Relaxed structures: Y3Ta2N5O2

Hydrostatic pressure was applied to Y3Ta2N5O2. The atoms and the lattice relaxed at each pressure.

Y3Ta2N5O2 (I4/mmm), unstable to distortion according to a learned potential, relaxed in HSE06 (VASP):
{"group": "I4/mmm", "cell": {"a": 4.013, "c": 19.622}, "sites": [["N", "2b", 0, 0, 0.5], ["N", "8g", 0, 0.5, 0.1086], ["O", "4e", 0, 0, 0.2897], ["Ta", "4e", 0, 0, 0.3995], ["Y", "2a", 0, 0, 0], ["Y", "4e", 0, 0, 0.181]]}

Y3Ta2N5O2 (I4/mmm), unstable to distortion according to a learned potential, relaxed in rMS-RPBEl (VASP):
{"group": "I4/mmm", "cell": {"a": 4.039, "c": 19.785}, "sites": [["N", "2b", 0, 0, 0.5], ["N", "8g", 0, 0.5, 0.1087], ["O", "4e", 0, 0, 0.2894], ["Ta", "4e", 0, 0, 0.3998], ["Y", "2a", 0, 0, 0], ["Y", "4e", 0, 0, 0.1811]]}

Y3Ta2N5O2 (I4/mmm), at 5 GPa, relaxed in HSE06 (VASP):
{"group": "I4/mmm", "cell": {"a": 3.982, "c": 19.507}, "sites": [["N", "2b", 0, 0, 0.5], ["N", "8g", 0, 0.5, 0.1087], ["O", "4e", 0, 0, 0.2897], ["Ta", "4e", 0, 0, 0.3995], ["Y", "2a", 0, 0, 0], ["Y", "4e", 0, 0, 0.1811]]}

Y3Ta2N5O2 (I4/mmm), at 5 GPa, relaxed in PBEsol (VASP):
{"group": "I4/mmm", "cell": {"a": 3.972, "c": 19.521}, "sites": [["N", "2b", 0, 0, 0.5], ["N", "8g", 0, 0.5, 0.1096], ["O", "4e", 0, 0, 0.2894], ["Ta", "4e", 0, 0, 0.3995], ["Y", "2a", 0, 0, 0], ["Y", "4e", 0, 0, 0.1812]]}

Y3Ta2N5O2 (I4/mmm), at 5 GPa, relaxed in r2SCAN (VASP):
{"group": "I4/mmm", "cell": {"a": 3.988, "c": 19.626}, "sites": [["N", "2b", 0, 0, 0.5], ["N", "8g", 0, 0.5, 0.1089], ["O", "4e", 0, 0, 0.2897], ["Ta", "4e", 0, 0, 0.3999], ["Y", "2a", 0, 0, 0], ["Y", "4e", 0, 0, 0.1815]]}

Y3Ta2N5O2 (I4/mmm), at 5 GPa, relaxed in rMS-RPBEl (VASP):
{"group": "I4/mmm", "cell": {"a": 4.005, "c": 19.663}, "sites": [["N", "2b", 0, 0, 0.5], ["N", "8g", 0, 0.5, 0.1089], ["O", "4e", 0, 0, 0.2893], ["Ta", "4e", 0, 0, 0.3998], ["Y", "2a", 0, 0, 0], ["Y", "4e", 0, 0, 0.1813]]}

Y3Ta2N5O2 (I4/mmm), at 10 GPa, relaxed in HSE06 (VASP):
{"group": "I4/mmm", "cell": {"a": 3.953, "c": 19.404}, "sites": [["N", "2b", 0, 0, 0.5], ["N", "8g", 0, 0.5, 0.1088], ["O", "4e", 0, 0, 0.2896], ["Ta", "4e", 0, 0, 0.3995], ["Y", "2a", 0, 0, 0], ["Y", "4e", 0, 0, 0.1811]]}

Y3Ta2N5O2 (I4/mmm), at 10 GPa, relaxed in PBEsol (VASP):
{"group": "I4/mmm", "cell": {"a": 3.941, "c": 19.426}, "sites": [["N", "2b", 0, 0, 0.5], ["N", "8g", 0, 0.5, 0.1098], ["O", "4e", 0, 0, 0.2894], ["Ta", "4e", 0, 0, 0.3996], ["Y", "2a", 0, 0, 0], ["Y", "4e", 0, 0, 0.1814]]}

Y3Ta2N5O2 (I4/mmm), at 10 GPa, relaxed in r2SCAN (VASP):
{"group": "I4/mmm", "cell": {"a": 3.958, "c": 19.524}, "sites": [["N", "2b", 0, 0, 0.5], ["N", "8g", 0, 0.5, 0.1091], ["O", "4e", 0, 0, 0.2897], ["Ta", "4e", 0, 0, 0.4], ["Y", "2a", 0, 0, 0], ["Y", "4e", 0, 0, 0.1816]]}

Y3Ta2N5O2 (I4/mmm), at 10 GPa, relaxed in rMS-RPBEl (VASP):
{"group": "I4/mmm", "cell": {"a": 3.973, "c": 19.555}, "sites": [["N", "2b", 0, 0, 0.5], ["N", "8g", 0, 0.5, 0.1091], ["O", "4e", 0, 0, 0.2893], ["Ta", "4e", 0, 0, 0.3999], ["Y", "2a", 0, 0, 0], ["Y", "4e", 0, 0, 0.1814]]}

Y3Ta2N5O2 (I4/mmm), at 15 GPa, relaxed in HSE06 (VASP):
{"group": "I4/mmm", "cell": {"a": 3.926, "c": 19.309}, "sites": [["N", "2b", 0, 0, 0.5], ["N", "8g", 0, 0.5, 0.109], ["O", "4e", 0, 0, 0.2896], ["Ta", "4e", 0, 0, 0.3996], ["Y", "2a", 0, 0, 0], ["Y", "4e", 0, 0, 0.1812]]}

Y3Ta2N5O2 (I4/mmm), at 15 GPa, relaxed in PBEsol (VASP):
{"group": "I4/mmm", "cell": {"a": 3.912, "c": 19.344}, "sites": [["N", "2b", 0, 0, 0.5], ["N", "8g", 0, 0.5, 0.1101], ["O", "4e", 0, 0, 0.2894], ["Ta", "4e", 0, 0, 0.3998], ["Y", "2a", 0, 0, 0], ["Y", "4e", 0, 0, 0.1816]]}

Y3Ta2N5O2 (I4/mmm), at 15 GPa, relaxed in r2SCAN (VASP):
{"group": "I4/mmm", "cell": {"a": 3.93, "c": 19.432}, "sites": [["N", "2b", 0, 0, 0.5], ["N", "8g", 0, 0.5, 0.1093], ["O", "4e", 0, 0, 0.2897], ["Ta", "4e", 0, 0, 0.4001], ["Y", "2a", 0, 0, 0], ["Y", "4e", 0, 0, 0.1817]]}

Y3Ta2N5O2 (I4/mmm), at 15 GPa, relaxed in rMS-RPBEl (VASP):
{"group": "I4/mmm", "cell": {"a": 3.943, "c": 19.463}, "sites": [["N", "2b", 0, 0, 0.5], ["N", "8g", 0, 0.5, 0.1094], ["O", "4e", 0, 0, 0.2893], ["Ta", "4e", 0, 0, 0.4], ["Y", "2a", 0, 0, 0], ["Y", "4e", 0, 0, 0.1815]]}
